Relaxed structures: GeSi3O8

Biaxial strain was applied to GeSi3O8 in the (010) plane. Positive strain is tensile. Indices refer to the conventional cell of the ordered crystal (C2/m). On the tetragonal axes of the simpler crystal in which Si and Ge aren't told apart, (010) is of the type {001}. The atoms and the rest of the lattice relaxed, so that the only stress is the imposed one.

GeSi3O8 (C2/m), -1% biaxial strain in the (010) plane, relaxed in r2SCAN (VASP):
{"group": "C2/m", "cell": {"a": 8.382, "b": 5.484, "c": 4.202, "beta": 90.45}, "sites": [["Ge", "2b", 0, 0.5, 0], ["O", "4i", 0.1535, 0.5, 0.6793], ["O", "4i", 0.1549, 0, 0.7005], ["O", "8j", 0.0998, 0.2383, 0.1989], ["Si", "2a", 0, 0, 0], ["Si", "4f", 0.25, 0.25, 0.5]]}

GeSi3O8 (C2/m), -1% biaxial strain in the (010) plane, relaxed in PBE (Quantum ESPRESSO):
{"group": "C2/m", "cell": {"a": 8.497, "b": 5.526, "c": 4.26, "beta": 90.5}, "sites": [["Ge", "2b", 0, 0.5, 0], ["O", "4i", 0.1539, 0.5, 0.6778], ["O", "4i", 0.1555, 0, 0.6996], ["O", "8j", 0.0994, 0.2378, 0.1982], ["Si", "2a", 0, 0, 0], ["Si", "4f", 0.25, 0.25, 0.5]]}

GeSi3O8 (C2/m), +1% biaxial strain in the (010) plane, relaxed in r2SCAN (VASP):
{"group": "C2/m", "cell": {"a": 8.551, "b": 5.426, "c": 4.287, "beta": 90.45}, "sites": [["Ge", "2b", 0, 0.5, 0], ["O", "4i", 0.1544, 0.5, 0.6783], ["O", "4i", 0.156, 0, 0.6976], ["O", "8j", 0.0989, 0.2382, 0.1971], ["Si", "2a", 0, 0, 0], ["Si", "4f", 0.25, 0.25, 0.5]]}

GeSi3O8 (C2/m), +1% biaxial strain in the (010) plane, relaxed in PBE (Quantum ESPRESSO):
{"group": "C2/m", "cell": {"a": 8.669, "b": 5.466, "c": 4.346, "beta": 90.5}, "sites": [["Ge", "2b", 0, 0.5, 0], ["O", "4i", 0.155, 0.5, 0.6765], ["O", "4i", 0.1568, 0, 0.6963], ["O", "8j", 0.0984, 0.2376, 0.1961], ["Si", "2a", 0, 0, 0], ["Si", "4f", 0.25, 0.25, 0.5]]}

GeSi3O8 (C2/m), +2% biaxial strain in the (010) plane, relaxed in r2SCAN (VASP):
{"group": "C2/m", "cell": {"a": 8.636, "b": 5.4, "c": 4.329, "beta": 90.45}, "sites": [["Ge", "2b", 0, 0.5, 0], ["O", "4i", 0.155, 0.5, 0.6777], ["O", "4i", 0.1567, 0, 0.6959], ["O", "8j", 0.0983, 0.2381, 0.196], ["Si", "2a", 0, 0, 0], ["Si", "4f", 0.25, 0.25, 0.5]]}

GeSi3O8 (C2/m), +2% biaxial strain in the (010) plane, relaxed in PBE (Quantum ESPRESSO):
{"group": "C2/m", "cell": {"a": 8.755, "b": 5.44, "c": 4.39, "beta": 90.5}, "sites": [["Ge", "2b", 0, 0.5, 0], ["O", "4i", 0.1556, 0.5, 0.6757], ["O", "4i", 0.1576, 0, 0.6945], ["O", "8j", 0.0977, 0.2375, 0.1948], ["Si", "2a", 0, 0, 0], ["Si", "4f", 0.25, 0.25, 0.5]]}

GeSi3O8 (C2/m), +2% biaxial strain in the (010) plane, other dimensions held, relaxed in r2SCAN (VASP):
{"group": "C2/m", "cell": {"a": 8.636, "b": 5.454, "c": 4.329, "beta": 90.45}, "sites": [["Ge", "2b", 0, 0.5, 0], ["O", "4i", 0.1551, 0.5, 0.6775], ["O", "4i", 0.1567, 0, 0.6961], ["O", "8j", 0.0982, 0.2382, 0.196], ["Si", "2a", 0, 0, 0], ["Si", "4f", 0.25, 0.25, 0.5]]}

GeSi3O8 (C2/m), +2% biaxial strain in the (010) plane, other dimensions held, relaxed in PBE (Quantum ESPRESSO):
{"group": "C2/m", "cell": {"a": 8.755, "b": 5.495, "c": 4.39, "beta": 90.5}, "sites": [["Ge", "2b", 0, 0.5, 0], ["O", "4i", 0.1557, 0.5, 0.6756], ["O", "4i", 0.1576, 0, 0.6947], ["O", "8j", 0.0977, 0.2375, 0.1948], ["Si", "2a", 0, 0, 0], ["Si", "4f", 0.25, 0.25, 0.5]]}
